Relaxed structures: VTaC2

In VTaC2, one Ta atom in 9 (site 3 of 3) was replaced by Nb or Mo. All runs used one cell of 36 atoms, in which the atoms and the lattice relaxed.

VTaC2 (P3), relaxed in r2SCAN:
{"group": "P3", "cell": {"a": 5.18, "c": 5.808}, "sites": [["C", "3d", 0.0072, 0.3825, 0.239], ["C", "3d", 0.0072, 0.3825, 0.761], ["Ta", "1b", "1/3", "2/3", 0.4999], ["Ta", "1c", "2/3", "1/3", 0.4999], ["Ta", "1c", "2/3", "1/3", 0], ["V", "1a", 0, 0, 0.2877], ["V", "1a", 0, 0, 0.7126], ["V", "1b", "1/3", "2/3", 0.9999]]}

VTaC2 (P3), relaxed in PBEsol:
{"group": "P3", "cell": {"a": 5.14, "c": 5.789}, "sites": [["C", "3d", 0.0078, 0.3849, 0.2393], ["C", "3d", 0.0078, 0.3848, 0.7608], ["Ta", "1b", "1/3", "2/3", 0.4999], ["Ta", "1c", "2/3", "1/3", 0.5], ["Ta", "1c", "2/3", "1/3", 0], ["V", "1a", 0, 0, 0.2835], ["V", "1a", 0, 0, 0.7166], ["V", "1b", "1/3", "2/3", 0]]}

VTaC2 (P3), relaxed in r2SCAN+SOC:
{"group": "P3", "cell": {"a": 5.178, "c": 5.806}, "sites": [["C", "3d", 0.0071, 0.3825, 0.239], ["C", "3d", 0.0072, 0.3825, 0.761], ["Ta", "1b", "1/3", "2/3", 0.4999], ["Ta", "1c", "2/3", "1/3", 0.5], ["Ta", "1c", "2/3", "1/3", 0], ["V", "1a", 0, 0, 0.2876], ["V", "1a", 0, 0, 0.7127], ["V", "1b", "1/3", "2/3", 0.9999]]}

Nb substituting for Ta (site 3 of 3) in VTaC2 (P3), 1 in 9, relaxed in r2SCAN:
{"group": "R3", "cell": {"a": 8.974, "c": 17.425}, "sites": [["C", "9b", 0.0803, 0.8698, 0.9203], ["C", "9b", 0.0803, 0.8697, 0.7464], ["C", "9b", 0.0804, 0.8699, 0.413], ["C", "9b", 0.0806, 0.8701, 0.5869], ["C", "9b", 0.082, 0.8703, 0.2541], ["C", "9b", 0.0823, 0.8705, 0.0793], ["Nb", "3a", 0, 0, 0.1667], ["Ta", "3a", 0, 0, 0.0002], ["Ta", "3a", 0, 0, 0.3332], ["Ta", "3a", 0, 0, 0.4999], ["Ta", "3a", 0, 0, 0.6666], ["Ta", "3a", 0, 0, 0.8334], ["Ta", "9b", 0, 0.6664, 0.8334], ["V", "9b", 0.0003, 0.6667, 0.3334], ["V", "9b", 0.0005, 0.3336, 0.5708], ["V", "9b", 0.0006, 0.3336, 0.4291]]}

Nb substituting for Ta (site 3 of 3) in VTaC2 (P3), 1 in 9, relaxed in PBEsol:
{"group": "R3", "cell": {"a": 8.904, "c": 17.365}, "sites": [["C", "9b", 0.0789, 0.8688, 0.413], ["C", "9b", 0.0789, 0.8687, 0.9202], ["C", "9b", 0.079, 0.8687, 0.7465], ["C", "9b", 0.079, 0.869, 0.5869], ["C", "9b", 0.0807, 0.8695, 0.2539], ["C", "9b", 0.0809, 0.8697, 0.0795], ["Nb", "3a", 0, 0, 0.1667], ["Ta", "3a", 0, 0, 0.0002], ["Ta", "3a", 0, 0, 0.3332], ["Ta", "3a", 0, 0, 0.4999], ["Ta", "3a", 0, 0, 0.6666], ["Ta", "3a", 0, 0, 0.8334], ["Ta", "9b", 0.0001, 0.6663, 0.8334], ["V", "9b", 0, 0.6669, 0.6667], ["V", "9b", 0.0006, 0.3336, 0.5722], ["V", "9b", 0.0007, 0.3336, 0.4278]]}

Nb substituting for Ta (site 3 of 3) in VTaC2 (P3), 1 in 9, relaxed in r2SCAN+SOC:
{"group": "R3", "cell": {"a": 8.972, "c": 17.418}, "sites": [["C", "9b", 0.0802, 0.8696, 0.4131], ["C", "9b", 0.0803, 0.8698, 0.5869], ["C", "9b", 0.0804, 0.87, 0.0797], ["C", "9b", 0.0807, 0.8702, 0.2536], ["C", "9b", 0.082, 0.8702, 0.9208], ["C", "9b", 0.0822, 0.8705, 0.7459], ["Nb", "3a", 0, 0, 0.8334], ["Ta", "3a", 0, 0, 0.1666], ["Ta", "3a", 0, 0, 0.3333], ["Ta", "3a", 0, 0, 0.5001], ["Ta", "3a", 0, 0, 0.6668], ["Ta", "3a", 0, 0, 0.9999], ["Ta", "9b", 0.0003, 0.6669, 0.8334], ["V", "9b", 0.0004, 0.6667, 0], ["V", "9b", 0.0005, 0.3337, 0.2375], ["V", "9b", 0.0006, 0.3336, 0.0957]]}

Mo substituting for Ta (site 3 of 3) in VTaC2 (P3), 1 in 9, relaxed in r2SCAN:
{"group": "R3", "cell": {"a": 8.953, "c": 17.391}, "sites": [["C", "9b", 0.074, 0.8654, 0.5867], ["C", "9b", 0.0759, 0.8659, 0.4123], ["C", "9b", 0.0828, 0.8706, 0.921], ["C", "9b", 0.0829, 0.8709, 0.7466], ["C", "9b", 0.0833, 0.8753, 0.0815], ["C", "9b", 0.0845, 0.8758, 0.2519], ["Mo", "3a", 0, 0, 0.1666], ["Ta", "3a", 0, 0, 0.0017], ["Ta", "3a", 0, 0, 0.3314], ["Ta", "3a", 0, 0, 0.4993], ["Ta", "3a", 0, 0, 0.6668], ["Ta", "3a", 0, 0, 0.834], ["Ta", "9b", 0.0004, 0.6706, 0.1666], ["V", "9b", 0.0007, 0.6668, 0.6667], ["V", "9b", 0.0012, 0.3368, 0.0953], ["V", "9b", 0.0014, 0.3373, 0.2382]]}

Mo substituting for Ta (site 3 of 3) in VTaC2 (P3), 1 in 9, relaxed in PBEsol:
{"group": "R3", "cell": {"a": 8.882, "c": 17.335}, "sites": [["C", "9b", 0.0715, 0.8637, 0.5866], ["C", "9b", 0.0734, 0.8644, 0.4125], ["C", "9b", 0.0819, 0.8699, 0.7466], ["C", "9b", 0.0821, 0.87, 0.9208], ["C", "9b", 0.0822, 0.8748, 0.0816], ["C", "9b", 0.0833, 0.8751, 0.2517], ["Mo", "3a", 0, 0, 0.1666], ["Ta", "3a", 0, 0, 0.0013], ["Ta", "3a", 0, 0, 0.3317], ["Ta", "3a", 0, 0, 0.4995], ["Ta", "3a", 0, 0, 0.6669], ["Ta", "3a", 0, 0, 0.8338], ["Ta", "9b", 0.0002, 0.6705, 0.1666], ["V", "9b", 0.0001, 0.6674, 0], ["V", "9b", 0.0018, 0.3375, 0.0938], ["V", "9b", 0.0021, 0.3382, 0.2397]]}

Mo substituting for Ta (site 3 of 3) in VTaC2 (P3), 1 in 9, relaxed in r2SCAN+SOC:
{"group": "R3", "cell": {"a": 8.95, "c": 17.387}, "sites": [["C", "9b", 0.0743, 0.8656, 0.5867], ["C", "9b", 0.076, 0.866, 0.4123], ["C", "9b", 0.0826, 0.8708, 0.7466], ["C", "9b", 0.0827, 0.8705, 0.921], ["C", "9b", 0.0833, 0.8753, 0.0814], ["C", "9b", 0.0844, 0.8757, 0.252], ["Mo", "3a", 0, 0, 0.1666], ["Ta", "3a", 0, 0, 0.0017], ["Ta", "3a", 0, 0, 0.3314], ["Ta", "3a", 0, 0, 0.4993], ["Ta", "3a", 0, 0, 0.6668], ["Ta", "3a", 0, 0, 0.834], ["Ta", "9b", 0.0004, 0.6706, 0.1666], ["V", "9b", 0.0007, 0.6668, 0.6667], ["V", "9b", 0.0011, 0.3368, 0.0953], ["V", "9b", 0.0013, 0.3372, 0.2382]]}
